Relaxed structures: InAlO3

In InAlO3, every Al atom was replaced by Sc or Ga. Each began in the structure of InAlO3, and the atoms and the lattice relaxed within its symmetry.

InAlO3 (Pm-3m), unstable to distortion according to a learned potential, relaxed in PBEsol (GPAW):
{"group": "Pm-3m", "cell": {"a": 3.686}, "sites": [["Al", "1a", 0, 0, 0], ["In", "1b", 0.5, 0.5, 0.5], ["O", "3d", 0, 0, 0.5]]}

InAlO3 (Pm-3m), unstable to distortion according to a learned potential, relaxed in revTPSS (VASP):
{"group": "Pm-3m", "cell": {"a": 3.683}, "sites": [["Al", "1a", 0, 0, 0], ["In", "1b", 0.5, 0.5, 0.5], ["O", "3d", 0, 0, 0.5]]}

InScO3 (Pm-3m), unstable to distortion according to a learned potential, relaxed in r2SCAN (VASP):
{"group": "Pm-3m", "cell": {"a": 4.022}, "sites": [["In", "1b", 0.5, 0.5, 0.5], ["O", "3d", 0, 0, 0.5], ["Sc", "1a", 0, 0, 0]]}

InScO3 (Pm-3m), unstable to distortion according to a learned potential, relaxed in PBE (VASP):
{"group": "Pm-3m", "cell": {"a": 4.065}, "sites": [["In", "1b", 0.5, 0.5, 0.5], ["O", "3d", 0, 0, 0.5], ["Sc", "1a", 0, 0, 0]]}

InScO3 (Pm-3m), unstable to distortion according to a learned potential, relaxed in revTPSS (VASP):
{"group": "Pm-3m", "cell": {"a": 4.04}, "sites": [["In", "1b", 0.5, 0.5, 0.5], ["O", "3d", 0, 0, 0.5], ["Sc", "1a", 0, 0, 0]]}

InGaO3 (Pm-3m), unstable to distortion according to a learned potential, relaxed in r2SCAN (VASP):
{"group": "Pm-3m", "cell": {"a": 3.797}, "sites": [["Ga", "1a", 0, 0, 0], ["In", "1b", 0.5, 0.5, 0.5], ["O", "3d", 0, 0, 0.5]]}

InGaO3 (Pm-3m), unstable to distortion according to a learned potential, relaxed in PBE (VASP):
{"group": "Pm-3m", "cell": {"a": 3.853}, "sites": [["Ga", "1a", 0, 0, 0], ["In", "1b", 0.5, 0.5, 0.5], ["O", "3d", 0, 0, 0.5]]}

InGaO3 (Pm-3m), unstable to distortion according to a learned potential, relaxed in PBEsol (GPAW):
{"group": "Pm-3m", "cell": {"a": 3.843}, "sites": [["Ga", "1a", 0, 0, 0], ["In", "1b", 0.5, 0.5, 0.5], ["O", "3d", 0, 0, 0.5]]}

InGaO3 (Pm-3m), unstable to distortion according to a learned potential, relaxed in revTPSS (VASP):
{"group": "Pm-3m", "cell": {"a": 3.807}, "sites": [["Ga", "1a", 0, 0, 0], ["In", "1b", 0.5, 0.5, 0.5], ["O", "3d", 0, 0, 0.5]]}

InScO3 (Pm-3m), held on the lattice of InAlO3, relaxed in r2SCAN (VASP):
{"group": "Pm-3m", "cell": {"a": 3.667}, "sites": [["In", "1b", 0.5, 0.5, 0.5], ["O", "3d", 0, 0, 0.5], ["Sc", "1a", 0, 0, 0]]}

InScO3 (Pm-3m), held on the lattice of InAlO3, relaxed in PBE (VASP):
{"group": "Pm-3m", "cell": {"a": 3.717}, "sites": [["In", "1b", 0.5, 0.5, 0.5], ["O", "3d", 0, 0, 0.5], ["Sc", "1a", 0, 0, 0]]}

InScO3 (Pm-3m), held on the lattice of InAlO3, relaxed in PBEsol (GPAW):
{"group": "Pm-3m", "cell": {"a": 3.686}, "sites": [["In", "1b", 0.5, 0.5, 0.5], ["O", "3d", 0, 0, 0.5], ["Sc", "1a", 0, 0, 0]]}

InScO3 (Pm-3m), held on the lattice of InAlO3, relaxed in revTPSS (VASP):
{"group": "Pm-3m", "cell": {"a": 3.683}, "sites": [["In", "1b", 0.5, 0.5, 0.5], ["O", "3d", 0, 0, 0.5], ["Sc", "1a", 0, 0, 0]]}
